Relaxed structures: PbGa2O4

In PbGa2O4, every Pb atom was replaced by Cd or Sn. Each began in the structure of PbGa2O4, and the atoms and the lattice relaxed within its symmetry.

CdGa2O4 (Cc), held on the lattice of PbGa2O4, relaxed in PBEsol (VASP):
{"group": "Cc", "cell": {"a": 5.253, "b": 9.368, "c": 8.564, "beta": 90.0}, "sites": [["Cd", "4a", 0.0087, 0.0619, 0.7558], ["Ga", "4a", 0.4601, 0.1736, 0.5572], ["Ga", "4a", 0.4601, 0.1725, 0.9554], ["O", "4a", 0.305, 0.0006, 0.5061], ["O", "4a", 0.3098, 0.324, 0.0626], ["O", "4a", 0.31, 0.3254, 0.4503], ["O", "4a", 0.3372, 0.2092, 0.7564]]}
